Relaxed structures: Na2CaZn2O4

One point defect at a time was put into Na2CaZn2O4: O vacancy (next to 1 Zn); Zn interstitial; Li interstitial. The perfect cell has 27 atoms. Its lattice was held, and the atoms relaxed.

A neutral O vacancy (next to 1 Zn) in Na2CaZn2O4 (C2/m), 27-atom cell, relaxed in r2SCAN:
26
Lattice="5.5531 -5.0261 0.0019 5.5531 5.0261 0.0019 -4.8718 0 6.5399" pbc="T T T"
Ca 0.008 0 0.023
O 4.166 -3.331 0.859
O 4.166 3.331 0.859
Na 8.061 0 1.325
Na 2.517 -1.727 1.404
Na 2.517 1.727 1.404
O 6.5 -1.699 2.175
O 0.894 0 2.194
O 6.5 1.699 2.175
Zn 4.948 0 2.423
Zn 5.186 -3.32 2.452
Zn 5.186 3.32 2.452
Zn 1.036 -3.397 4.091
Zn 1.063 0 4.107
Zn 1.036 3.397 4.091
O -0.239 -1.669 4.388
O 5.358 0 4.39
O -0.239 1.669 4.388
Na -1.915 0 5.002
Na 3.728 -1.667 5.212
Na 3.728 1.667 5.212
O 2.108 -3.362 5.668
O 2.056 0 5.71
O 2.108 3.362 5.668
Ca 0.77 -1.738 6.536
Ca 0.77 1.738 6.536

A neutral O vacancy (next to 1 Zn) in Na2CaZn2O4 (C2/m), 27-atom cell, relaxed in PBEsol:
26
Lattice="5.5657 -5.023 -0.0014 5.5657 5.023 -0.0014 -4.8867 0 6.5137" pbc="T T T"
Ca 0.01 0 0.024
O 4.183 -3.327 0.845
O 4.183 3.327 0.845
Na 8.088 0 1.319
Na 2.534 -1.723 1.411
Na 2.534 1.723 1.411
O 6.511 -1.686 2.156
O 0.906 0 2.181
O 6.511 1.686 2.156
Zn 5.202 -3.316 2.434
Zn 4.981 0 2.4
Zn 5.202 3.316 2.434
Zn 1.026 -3.397 4.077
Zn 1.057 0 4.093
Zn 1.026 3.397 4.077
O -0.247 -1.67 4.371
O 5.357 0 4.375
O -0.247 1.67 4.371
Na -1.928 0 4.983
Na 3.724 -1.666 5.175
Na 3.724 1.666 5.175
O 2.101 -3.36 5.648
O 2.101 3.36 5.648
O 2.047 0 5.692
Ca 0.769 -1.741 6.5
Ca 0.769 1.741 6.5

A neutral Zn interstitial in Na2CaZn2O4 (C2/m), 27-atom cell, relaxed in r2SCAN:
28
Lattice="5.5531 -5.0261 0.0019 5.5531 5.0261 0.0019 -4.8718 0 6.5399" pbc="T T T"
Ca 5.556 -1.614 0.075
Ca 5.529 1.724 0.083
Ca -0.038 -0.009 0.247
O 4.156 0 0.838
O 4.151 -3.292 1.042
O 4.11 3.388 1.014
Na 2.484 1.765 1.058
Na 2.432 -1.619 1.522
Na 8.119 0.048 1.645
O 6.435 -1.532 2.279
O 1.171 0.304 2.318
O 6.398 1.641 2.276
Zn 5.061 0.049 2.546
Zn 5.244 -3.172 2.553
Zn 4.37 2.659 2.783
Zn 2.704 0.947 3.539
Zn 0.507 -0.112 4.11
Zn 0.975 -3.365 4.182
Zn 1.102 3.422 4.223
O -0.415 -1.715 4.501
O 5.355 -0.052 4.522
O -0.371 1.719 4.473
Na 3.695 -1.608 5.247
O 2.059 0.113 5.346
Na -1.981 0.027 5.376
O 2.006 -3.289 5.736
Na 3.747 1.852 5.667
O 2.037 3.395 5.87

A neutral Zn interstitial in Na2CaZn2O4 (C2/m), 27-atom cell, relaxed in PBEsol:
28
Lattice="5.5657 -5.023 -0.0014 5.5657 5.023 -0.0014 -4.8867 0 6.5137" pbc="T T T"
Ca 5.563 -1.616 0.075
Ca 5.538 1.723 0.078
Ca -0.04 -0.01 0.245
O 4.169 0.001 0.825
O 4.171 -3.29 1.033
Na 2.49 1.771 1.048
O 4.129 3.385 1.001
Na 2.44 -1.617 1.533
Na 8.147 0.048 1.644
O 6.458 -1.529 2.259
O 1.177 0.301 2.297
O 6.415 1.644 2.255
Zn 5.27 -3.174 2.538
Zn 5.07 0.048 2.527
Zn 4.39 2.655 2.763
Zn 2.709 0.947 3.526
Zn 0.512 -0.113 4.093
Zn 0.96 -3.366 4.166
Zn 1.105 3.412 4.203
O -0.428 -1.709 4.485
O 5.358 -0.058 4.498
O -0.378 1.715 4.46
Na 3.691 -1.607 5.205
Na -1.999 0.028 5.34
O 2.062 0.115 5.328
O 1.995 -3.285 5.712
Na 3.745 1.86 5.652
O 2.029 3.394 5.852

A neutral Li interstitial in Na2CaZn2O4 (C2/m), 27-atom cell, relaxed in r2SCAN:
28
Lattice="5.5531 -5.0261 0.0019 5.5531 5.0261 0.0019 -4.8718 0 6.5399" pbc="T T T"
Li 7.811 1.675 0.237
O 4.062 -3.351 0.766
O 4.159 -0.01 0.822
O 4.159 3.361 0.822
Na 2.493 1.675 1.265
Na 2.602 -1.427 1.562
Na 8.155 -0.248 1.564
O 6.611 1.675 2.014
O 6.449 -1.73 2.124
O 0.896 0.055 2.123
Zn 5.115 -3.351 2.371
Zn 5.275 -0.016 2.358
Zn 5.275 3.366 2.358
Zn 1.217 -3.351 3.984
Zn 1.101 0.07 4.076
Zn 1.101 3.281 4.076
O -0.106 -1.673 4.278
O 5.448 -0.003 4.28
O -0.263 1.675 4.302
Na 3.817 1.675 4.641
Na 3.687 -1.611 5.169
Na -1.866 -0.065 5.167
O 2.117 -3.351 5.655
O 2.134 0.132 5.711
O 2.134 3.219 5.711
Ca 0.687 -1.681 6.466
Ca 6.24 0.006 6.468
Ca 0.468 1.675 6.465

A neutral Li interstitial in Na2CaZn2O4 (C2/m), 27-atom cell, relaxed in PBEsol:
28
Lattice="5.5657 -5.023 -0.0014 5.5657 5.023 -0.0014 -4.8867 0 6.5137" pbc="T T T"
Li 7.84 1.674 0.216
O 4.079 -3.349 0.758
O 4.179 -0.009 0.811
O 4.179 3.357 0.811
Na 2.507 1.674 1.263
Na 2.625 -1.424 1.574
Na 8.19 -0.25 1.572
O 6.638 1.674 2
O 6.474 -1.731 2.109
O 0.908 0.056 2.11
Zn 5.307 -0.013 2.335
Zn 5.307 3.362 2.335
Zn 5.135 -3.349 2.354
Zn 1.2 -3.349 3.975
Zn 1.083 0.07 4.065
Zn 1.083 3.278 4.065
O -0.121 -1.67 4.264
O 5.445 -0.004 4.262
O -0.283 1.674 4.289
Na 3.801 1.674 4.56
Na 3.683 -1.61 5.149
Na -1.883 -0.065 5.15
O 2.105 -3.349 5.638
O 2.126 0.131 5.686
O 2.126 3.217 5.686
Ca 0.68 -1.682 6.438
Ca 6.246 0.008 6.436
Ca 0.47 1.674 6.437
